Relaxed structures: La3Co2Sn7

One point defect at a time was put into La3Co2Sn7: Sn-on-Co antisite; Sn vacancy (site 1 of 4); O interstitial. The perfect cell has 24 atoms. Its lattice was held, and the atoms relaxed.

La3Co2Sn7 (P2/m), relaxed in r2SCAN:
{"group": "P2/m", "cell": {"a": 4.605, "b": 4.633, "c": 14.049, "beta": 99.43}, "sites": [["Co", "2m", 0.127, 0, 0.2547], ["La", "1a", 0, 0, 0], ["La", "2n", 0.3148, 0.5, 0.6302], ["Sn", "1e", 0.5, 0.5, 0], ["Sn", "2m", 0.2173, 0, 0.4345], ["Sn", "2m", 0.4094, 0, 0.8182], ["Sn", "2n", 0.0912, 0.5, 0.1816]]}

A neutral Sn-on-Co antisite in La3Co2Sn7 (P2/m), 24-atom cell, relaxed in r2SCAN:
24
Lattice="-4.6054 0 4.633 4.6054 0 4.633 2.3027 13.8585 0" pbc="T T T"
Sn -0.014 2.35 2.197
La 2.304 5.128 2.317
La 0.006 8.843 2.328
Sn 2.306 11.326 2.319
Sn -0.003 13.586 2.319
Sn -2.422 2.335 4.633
Sn 2.413 2.331 4.633
Co 4.604 3.561 4.633
Sn 0 3.889 4.633
Sn 4.604 6.052 4.633
Sn 0.01 6.558 4.633
Sn -2.428 7.928 4.633
Sn 2.438 7.949 4.633
Co -2.31 10.372 4.633
Co 2.312 10.403 4.633
Sn 0.005 11.334 4.633
Sn 4.603 11.345 4.633
La -2.302 13.674 4.633
La 2.301 13.825 4.633
La 2.304 5.128 6.949
La 0.006 8.843 6.938
Sn 2.306 11.326 6.947
Sn -0.003 13.586 6.947
Sn -0.014 2.35 7.069

A neutral Sn-on-Co antisite in La3Co2Sn7 (P2/m), 24-atom cell, relaxed in PBEsol:
24
Lattice="-4.5675 0 4.5736 4.5675 0 4.5736 2.2837 13.689 0" pbc="T T T"
Sn -0.009 2.292 2.185
La 2.284 5.049 2.288
La 0.006 8.747 2.301
Sn 2.287 11.202 2.287
Sn -0.003 13.461 2.29
Sn -2.387 2.28 4.574
Sn 2.378 2.278 4.574
Co 4.565 3.493 4.574
Sn -0.003 3.859 4.574
Sn 4.565 5.96 4.574
Sn 0.013 6.504 4.574
Sn -2.423 7.821 4.574
Sn 2.433 7.848 4.574
Co -2.29 10.242 4.574
Co 2.291 10.279 4.574
Sn 0.001 11.209 4.574
Sn 4.567 11.219 4.574
La -2.285 13.514 4.574
La 2.281 13.639 4.574
La 0.006 8.747 6.846
La 2.284 5.049 6.859
Sn 2.287 11.202 6.861
Sn -0.003 13.461 6.858
Sn -0.009 2.292 6.962

A neutral Sn vacancy (site 1 of 4) in La3Co2Sn7 (P2/m), 24-atom cell, relaxed in r2SCAN:
{"group": "C2/m", "cell": {"a": 9.211, "b": 9.266, "c": 14.049, "beta": 99.43}, "sites": [["Co", "8j", 0.1866, 0.2495, 0.7454], ["La", "4e", 0.25, 0.25, 0], ["La", "4i", 0.0914, 0, 0.3681], ["La", "4i", 0.0932, 0.5, 0.3701], ["Sn", "2a", 0, 0, 0], ["Sn", "4i", 0.2045, 0.5, 0.8201], ["Sn", "4i", 0.2061, 0, 0.8209], ["Sn", "8j", 0.0448, 0.2505, 0.1803], ["Sn", "8j", 0.1415, 0.2512, 0.5656]]}

A neutral Sn vacancy (site 1 of 4) in La3Co2Sn7 (P2/m), 24-atom cell, relaxed in PBEsol:
{"group": "C2/m", "cell": {"a": 9.135, "b": 9.147, "c": 13.878, "beta": 99.47}, "sites": [["Co", "8j", 0.1865, 0.2497, 0.7456], ["La", "4e", 0.25, 0.25, 0], ["La", "4i", 0.0916, 0, 0.3676], ["La", "4i", 0.0927, 0.5, 0.3694], ["Sn", "2a", 0, 0, 0], ["Sn", "4i", 0.2046, 0.5, 0.8213], ["Sn", "4i", 0.2065, 0, 0.8219], ["Sn", "8j", 0.0445, 0.2502, 0.1788], ["Sn", "8j", 0.1415, 0.2507, 0.5654]]}

A neutral O interstitial in La3Co2Sn7 (P2/m), 24-atom cell, relaxed in r2SCAN:
25
Lattice="-4.6054 0 4.633 4.6054 0 4.633 2.3027 13.8585 0" pbc="T T T"
La 0.012 0.01 0.017
Sn 0.014 2.575 2.316
La 2.711 5.182 2.316
La 0.013 8.777 2.316
Sn 2.312 11.363 2.316
Sn 0.013 13.851 2.316
Sn 0.013 5.939 4.101
La 0.012 0.01 4.616
Sn -2.287 2.525 4.634
Sn 2.318 2.525 4.632
Co 4.622 3.534 4.615
Sn -2.29 7.838 4.633
Sn 2.316 7.838 4.633
Co -2.293 10.339 4.629
Co 2.313 10.339 4.637
Sn 0.011 11.353 4.634
Sn 4.616 11.353 4.632
Co 0.016 3.534 4.651
Sn 4.619 5.939 5.165
Sn -2.293 0.026 6.949
Sn 0.019 2.415 6.949
La 1.922 5.18 6.949
O 0.014 6.373 6.949
La 0.011 8.655 6.949
Sn 2.316 11.373 6.949

A neutral O interstitial in La3Co2Sn7 (P2/m), 24-atom cell, relaxed in PBEsol:
25
Lattice="-4.5675 0 4.5736 4.5675 0 4.5736 2.2837 13.689 0" pbc="T T T"
La 0.012 0.009 0.015
Sn 0.014 2.531 2.287
La 2.688 5.098 2.287
La 0.012 8.687 2.287
Sn 2.293 11.239 2.287
Sn 0.015 13.684 2.287
Sn 0.013 5.872 4.038
Co 4.584 3.491 4.544
La 0.012 0.009 4.558
Sn -2.268 2.473 4.576
Sn 2.299 2.473 4.571
Co 0.016 3.491 4.603
Sn -2.271 7.74 4.574
Sn 2.296 7.74 4.573
Co -2.273 10.21 4.57
Co 2.294 10.21 4.577
Sn 0.011 11.235 4.574
Sn 4.578 11.235 4.573
Sn 4.58 5.872 5.11
Sn -2.276 0.019 6.86
Sn 0.019 2.359 6.86
La 1.906 5.095 6.86
O 0.015 6.308 6.86
La 0.011 8.571 6.86
Sn 2.297 11.253 6.86
